Relaxed structures: Zr3C2

The amount of N in Zr3C2 was varied, by putting it in place of one C atom in cells of 40 and 10 atoms. In each cell the atoms and the lattice relaxed.

Zr3C2 (R-3c), relaxed in r2SCAN+rVV10:
{"group": "R-3c", "cell": {"a": 5.737, "c": 16.202}, "sites": [["C", "12c", 0, 0, 0.1614], ["Zr", "18e", 0, 0.3243, 0.75]]}

N substituting for C in Zr3C2 (R-3c), 6.25% N, relaxed in r2SCAN:
{"group": "R3", "cell": {"a": 11.484, "c": 16.2}, "sites": [["C", "3a", 0, 0, 0.1612], ["C", "3a", 0, 0, 0.3387], ["C", "3a", 0, 0, 0.662], ["C", "9b", 0, 0.4996, 0.8386], ["C", "9b", 0.0001, 0.499, 0.6609], ["C", "9b", 0.0002, 0.5004, 0.3388], ["C", "9b", 0.167, 0.8322, 0.4947], ["N", "3a", 0, 0, 0.8391], ["Zr", "9b", 0.0017, 0.8399, 0.7507], ["Zr", "9b", 0.0044, 0.3334, 0.0833], ["Zr", "9b", 0.0046, 0.6713, 0.5834], ["Zr", "9b", 0.0048, 0.1715, 0.5834], ["Zr", "9b", 0.0053, 0.834, 0.0828], ["Zr", "9b", 0.1621, 0.0004, 0.2498], ["Zr", "9b", 0.1662, 0.6713, 0.0834], ["Zr", "9b", 0.1686, 0.4969, 0.5834]]}

N substituting for C in Zr3C2 (R-3c), 6.25% N, relaxed in PBEsol:
{"group": "R3", "cell": {"a": 11.391, "c": 16.02}, "sites": [["C", "3a", 0, 0, 0.1616], ["C", "3a", 0, 0, 0.3382], ["C", "3a", 0, 0, 0.6621], ["C", "9b", 0.0002, 0.5004, 0.3384], ["C", "9b", 0.0003, 0.4993, 0.6613], ["C", "9b", 0.1663, 0.3334, 0.1715], ["C", "9b", 0.1668, 0.8322, 0.4951], ["N", "3a", 0, 0, 0.8391], ["Zr", "9b", 0.0002, 0.6628, 0.25], ["Zr", "9b", 0.0018, 0.8398, 0.7509], ["Zr", "9b", 0.0039, 0.3335, 0.0833], ["Zr", "9b", 0.0044, 0.171, 0.5834], ["Zr", "9b", 0.0047, 0.8339, 0.0828], ["Zr", "9b", 0.1627, 0.0005, 0.2497], ["Zr", "9b", 0.1661, 0.6708, 0.0833], ["Zr", "9b", 0.1686, 0.4972, 0.5834]]}

N substituting for C in Zr3C2 (R-3c), 6.25% N, relaxed in r2SCAN+rVV10:
{"group": "R3", "cell": {"a": 11.46, "c": 16.17}, "sites": [["C", "3a", 0, 0, 0.1613], ["C", "3a", 0, 0, 0.3386], ["C", "3a", 0, 0, 0.6621], ["C", "9b", 0.0001, 0.499, 0.661], ["C", "9b", 0.0002, 0.5004, 0.3387], ["C", "9b", 0.1663, 0.3333, 0.1718], ["C", "9b", 0.167, 0.8322, 0.4948], ["N", "3a", 0, 0, 0.839], ["Zr", "9b", 0.0018, 0.8398, 0.7507], ["Zr", "9b", 0.0042, 0.3334, 0.0833], ["Zr", "9b", 0.0044, 0.6711, 0.5834], ["Zr", "9b", 0.0046, 0.1713, 0.5834], ["Zr", "9b", 0.0051, 0.834, 0.0828], ["Zr", "9b", 0.1623, 0.0004, 0.2498], ["Zr", "9b", 0.1662, 0.6711, 0.0834], ["Zr", "9b", 0.1686, 0.4971, 0.5834]]}

N substituting for C in Zr3C2 (R-3c), 25% N, relaxed in r2SCAN:
10
Lattice="-2.8618 4.9567 0 -2.8618 -4.9567 0 2.8618 1.6522 5.3643" pbc="T T T"
C -2.862 -1.652 0.089
Zr -0.926 -1.71 1.344
Zr -3.78 0.053 1.344
Zr -1.018 1.657 1.344
C 0 0 2.597
N -2.862 1.652 2.767
Zr -1.862 0.016 4.023
Zr 0.945 1.605 4.023
Zr -1.944 3.336 4.023
C 0 3.304 5.268

N substituting for C in Zr3C2 (R-3c), 25% N, relaxed in PBEsol:
10
Lattice="-2.8393 4.9179 0 -2.8393 -4.9179 0 2.8393 1.6393 5.3042" pbc="T T T"
C -2.839 -1.639 0.082
Zr -0.92 -1.695 1.33
Zr -3.751 0.051 1.33
Zr -1.008 1.644 1.33
C 0 0 2.576
N -2.839 1.639 2.735
Zr -1.853 0.017 3.977
Zr 0.941 1.597 3.977
Zr -1.927 3.305 3.977
C 0 3.279 5.21

N substituting for C in Zr3C2 (R-3c), 25% N, relaxed in r2SCAN+rVV10:
10
Lattice="-2.856 4.9467 0 -2.856 -4.9467 0 2.856 1.6489 5.3538" pbc="T T T"
C -2.856 -1.649 0.087
Zr -0.925 -1.706 1.341
Zr -3.772 0.052 1.341
Zr -1.015 1.654 1.341
C 0 0 2.593
N -2.856 1.649 2.76
Zr -1.861 0.016 4.015
Zr 0.944 1.603 4.015
Zr -1.94 3.327 4.015
C 0 3.298 5.259
